Relaxed structures: GeO2

In GeO2, one Ge atom in 8 was replaced by Mg or Ru. All runs used one cell of 24 atoms, in which the atoms and the lattice relaxed.

Mg substituting for Ge in GeO2 (Pbcn), 1 in 8, spin-polarized, relaxed in r2SCAN:
24
Lattice="-4.3355 0 -4.8525 4.2796 0 -4.8029 4.3075 -5.4205 0.0248" pbc="T T T"
Ge 2.105 -3.551 -8.436
Ge 0.004 -0.885 -8.43
O 3.275 -4.814 -7.731
O 3.123 -2.142 -7.597
O 1.029 -0.672 -6.879
O 1.118 -3.367 -6.838
Mg 4.273 -4.517 -6.01
Ge 2.106 -1.883 -6.013
O -1.188 -3.367 -5.231
O -1.098 -0.672 -5.19
O 3.279 -0.617 -5.21
O 3.028 -3.254 -5.146
O 0.947 -4.787 -4.39
O 5.423 -2.142 -4.423
O 1.078 -2.045 -4.436
O 5.27 -4.814 -4.288
Ge 2.133 -3.45 -3.608
Ge -0.073 -0.885 -3.639
O 3.318 -4.787 -2.827
O 3.188 -2.045 -2.781
O 1.238 -3.254 -2.07
O 0.986 -0.617 -2.007
Ge 4.301 -4.597 -1.182
Ge 2.159 -1.883 -1.203

Mg substituting for Ge in GeO2 (Pbcn), 1 in 8, spin-polarized, relaxed in PBEsol:
24
Lattice="-4.3053 0 -4.8415 4.3269 0 -4.8609 4.3161 -5.4243 -0.0097" pbc="T T T"
Ge 2.177 -3.616 -8.494
Ge 0.043 -0.847 -8.473
O 3.335 -4.835 -7.769
O 3.194 -2.144 -7.665
O 1.183 -3.361 -6.874
O 1.073 -0.661 -6.914
Mg 4.33 -4.521 -6.074
Ge 2.158 -1.87 -6.066
O -1.157 -3.361 -5.254
O 3.334 -0.613 -5.266
O 3.1 -3.242 -5.194
O -1.046 -0.661 -5.214
O 1.025 -4.804 -4.452
O 1.114 -2.064 -4.472
O 5.465 -2.144 -4.482
O 5.324 -4.835 -4.378
Ge -0.016 -0.847 -3.655
Ge 2.166 -3.481 -3.643
O 3.307 -4.804 -2.834
O 3.218 -2.064 -2.815
O 1.232 -3.242 -2.093
O 0.998 -0.613 -2.02
Ge 4.319 -4.591 -1.222
Ge 2.174 -1.87 -1.221

Mg substituting for Ge in GeO2 (Pbcn), 1 in 8, spin-polarized, relaxed in r2SCAN+D3(BJ):
24
Lattice="-4.3188 0 -4.8403 4.2684 0 -4.7955 4.2936 -5.4049 0.0224" pbc="T T T"
Ge 2.103 -3.545 -8.42
Ge 0.004 -0.878 -8.414
O 3.265 -4.803 -7.713
O 3.118 -2.134 -7.584
O 1.028 -0.667 -6.864
O 1.117 -3.354 -6.825
Mg 4.262 -4.505 -6
Ge 2.104 -1.878 -6.002
O -1.18 -3.354 -5.22
O -1.091 -0.667 -5.181
O 3.27 -0.613 -5.201
O 3.027 -3.244 -5.138
O 0.954 -4.776 -4.386
O 5.406 -2.134 -4.416
O 1.076 -2.043 -4.428
O 5.259 -4.803 -4.287
Ge 2.128 -3.447 -3.602
Ge -0.067 -0.878 -3.631
O 3.301 -4.776 -2.818
O 3.18 -2.043 -2.776
O 1.228 -3.244 -2.067
O 0.985 -0.613 -2.003
Ge 4.287 -4.581 -1.182
Ge 2.151 -1.878 -1.203

Mg substituting for Ge in GeO2 (Pbcn), 1 in 8, spin-polarized, relaxed in HSE06:
24
Lattice="-4.3519 0 -4.8235 4.2999 0 -4.7779 4.3259 -5.4381 0.0228" pbc="T T T"
Ge 2.117 -3.489 -8.39
Ge 0.036 -0.925 -8.388
O 3.288 -4.81 -7.704
O 3.134 -2.154 -7.54
O 1.033 -0.685 -6.851
O 1.135 -3.386 -6.8
Mg 4.293 -4.534 -5.978
Ge 2.1 -1.875 -5.96
O -1.2 -3.386 -5.201
O -1.098 -0.685 -5.151
O 3.291 -0.624 -5.175
O 3.024 -3.271 -5.121
O 5.453 -2.154 -4.416
O 1.085 -2.044 -4.398
O 0.879 -4.785 -4.325
O 5.299 -4.81 -4.252
Ge 2.143 -3.482 -3.589
Ge -0.101 -0.925 -3.614
O 3.408 -4.785 -2.853
O 3.202 -2.044 -2.781
O 1.263 -3.271 -2.057
O 0.996 -0.624 -2.003
Ge 4.319 -4.632 -1.177
Ge 2.187 -1.875 -1.218

Ru substituting for Ge in GeO2 (Pbcn), 1 in 8, spin-polarized, relaxed in r2SCAN:
24
Lattice="-4.3189 0 -4.8333 4.3292 0 -4.8425 4.324 -5.3516 -0.0046" pbc="T T T"
Ge 2.171 -3.496 -8.469
Ge -0.006 -0.849 -8.51
O 3.312 -4.75 -7.727
O 3.174 -2.075 -7.631
O 1.179 -3.285 -6.86
O 1.028 -0.638 -6.916
Ru 4.33 -4.558 -6.052
Ge 2.164 -1.849 -6.043
O 3.322 -0.607 -5.253
O -1.166 -3.285 -5.235
O 3.137 -3.246 -5.179
O -1.015 -0.638 -5.178
O 1.003 -4.738 -4.458
O 5.487 -2.075 -4.473
O 1.15 -2.048 -4.455
O 5.349 -4.75 -4.377
Ge 2.166 -3.498 -3.631
Ge 0.019 -0.849 -3.585
O 3.329 -4.738 -2.803
O 3.182 -2.048 -2.806
O 1.195 -3.246 -2.082
O 1.01 -0.607 -2.009
Ge 4.325 -4.499 -1.214
Ge 2.167 -1.849 -1.219

Ru substituting for Ge in GeO2 (Pbcn), 1 in 8, spin-polarized, relaxed in PBEsol:
24
Lattice="-4.3312 0 -4.8505 4.3346 0 -4.8535 4.3329 -5.3719 -0.0015" pbc="T T T"
Ge 2.169 -3.516 -8.492
Ge -0.008 -0.854 -8.531
O 3.315 -4.776 -7.728
O 3.177 -2.089 -7.65
O 1.173 -3.291 -6.883
O 1.026 -0.626 -6.931
Ru 4.335 -4.571 -6.067
Ge 2.165 -1.852 -6.059
O 3.322 -0.601 -5.259
O -1.168 -3.291 -5.247
O 3.151 -3.258 -5.199
O -1.021 -0.626 -5.199
O 1.006 -4.762 -4.473
O 1.146 -2.065 -4.47
O 5.493 -2.089 -4.483
O 5.355 -4.776 -4.405
Ge 2.168 -3.513 -3.64
Ge 0.013 -0.854 -3.599
O 3.33 -4.762 -2.807
O 3.189 -2.065 -2.809
O 1.184 -3.258 -2.08
O 1.014 -0.601 -2.02
Ge 4.333 -4.515 -1.215
Ge 2.17 -1.852 -1.22

Ru substituting for Ge in GeO2 (Pbcn), 1 in 8, spin-polarized, relaxed in r2SCAN+D3(BJ):
24
Lattice="-4.3069 0 -4.8239 4.3177 0 -4.8335 4.3123 -5.3396 -0.0048" pbc="T T T"
Ge 2.166 -3.488 -8.453
Ge -0.005 -0.847 -8.494
O 3.302 -4.74 -7.713
O 3.168 -2.071 -7.616
O 1.027 -0.636 -6.904
O 1.175 -3.276 -6.847
Ru 4.319 -4.548 -6.041
Ge 2.159 -1.844 -6.031
O -1.161 -3.276 -5.225
O 3.131 -3.237 -5.169
O -1.014 -0.636 -5.167
O 3.312 -0.605 -5.243
O 1.002 -4.728 -4.45
O 5.47 -2.071 -4.465
O 5.336 -4.74 -4.369
O 1.145 -2.045 -4.447
Ge 2.16 -3.491 -3.624
Ge 0.019 -0.847 -3.578
O 3.318 -4.728 -2.798
O 3.175 -2.045 -2.801
O 1.19 -3.237 -2.079
O 1.009 -0.605 -2.005
Ge 4.314 -4.489 -1.212
Ge 2.162 -1.844 -1.217

Ru substituting for Ge in GeO2 (Pbcn), 1 in 8, spin-polarized, relaxed in HSE06:
24
Lattice="-4.3158 0 -4.8202 4.3245 0 -4.8279 4.3201 -5.3384 -0.0039" pbc="T T T"
Ge -0.008 -0.846 -8.484
Ge 2.168 -3.489 -8.444
O 3.312 -4.735 -7.7
O 3.166 -2.065 -7.611
O 1.019 -0.635 -6.891
O 1.179 -3.277 -6.84
Ru 4.326 -4.549 -6.034
Ge 2.162 -1.845 -6.025
O -1.168 -3.277 -5.22
O 3.132 -3.244 -5.168
O -1.008 -0.635 -5.169
O 3.322 -0.609 -5.237
O 5.485 -2.065 -4.457
O 0.998 -4.725 -4.445
O 5.339 -4.735 -4.368
O 1.153 -2.042 -4.441
Ge 2.163 -3.491 -3.62
Ge 0.019 -0.846 -3.576
O 3.329 -4.725 -2.795
O 3.174 -2.042 -2.799
O 1.194 -3.244 -2.072
O 1.005 -0.609 -2.003
Ge 4.321 -4.488 -1.21
Ge 2.164 -1.845 -1.215
